Trigonal Au2SnSTe2 from first principles

This crystal was built from In2GeSTe2 (P3m1; itself made from InTe by substitution) by replacing Ge by Sn, then replacing In by Au.

Method
The DFT code relaxed the cell in PBEsol, with the DFT code's soft PAW datasets, plane waves to 420 eV, Gaussian smearing of 0.1 eV. A copy was also relaxed with the hybrid HSE06 and the machine-learned potential PET-MAD-S 1.6.

Computing times, on virtual CPUs of a shared AMD EPYC server
Method | k-points | One run
PBEsol | 10×10×4 | 38 s on 1 CPU
r2SCAN | 10×10×4 | 30 s on 1 CPU
HISS | 8×8×3 | 43 s on 4 CPUs
HSE06 | 8×8×3 | 54 s on 4 CPUs
PET-MAD-S 1.6 | n/a | under 1 s on 1 CPU
One run is the wall time to compute the 6-atom cell from scratch, at fixed geometry with those k-points, plus any analysis of its bands, orbitals and charges, which differs between methods.

A machine-learned potential finds that this structure, once disturbed, distorts and gains at least 74 meV per atom. The formation energy's elemental references include the S8 molecule. HSE06 tends to make a metal's bands too wide and its moments too large, so a GGA is often nearer to measurement. The density of states is a broadened average over interpolated bands, and can be 20% or more from the value at the Fermi level itself.

Structure
data_Au2SnSTe2
_symmetry_space_group_name_H-M 'P3m1'
_symmetry_Int_Tables_number 156
_cell_length_a 4.049
_cell_length_b 4.049
_cell_length_c 9.74
_cell_angle_alpha 90
_cell_angle_beta 90
_cell_angle_gamma 120
loop_
_atom_site_label
_atom_site_fract_x
_atom_site_fract_y
_atom_site_fract_z
S1 0.6667 0.3333 0.8165
Sn1 0 0 0.9733
Au1 0.6667 0.3333 0.3426
Au2 0.3333 0.6667 0.6778
Te1 0.3333 0.6667 0.1782
Te2 0 0 0.5115

Stability
At 0 K, PBEsol finds it unstable, with imaginary vibration at the zone centre (down to 76i cm⁻¹).

Properties
Formation energy (eV/atom): PBEsol gives −0.109, HSE06 gives −0.028, PET-MAD-S 1.6 gives −0.053
Volume per atom (Å³): PBEsol gives 23.04, HSE06 gives 23.66, PET-MAD-S 1.6 gives 24.14
Density of states at E_F (states/eV per atom): PBEsol gives 0.51, HSE06 gives 0.44
Highest phonon at Γ (cm⁻¹): PBEsol gives 179, HSE06 gives 173, PET-MAD-S 1.6 gives 178

It has no band gap in PBEsol. It has none in HISS or HSE06 either.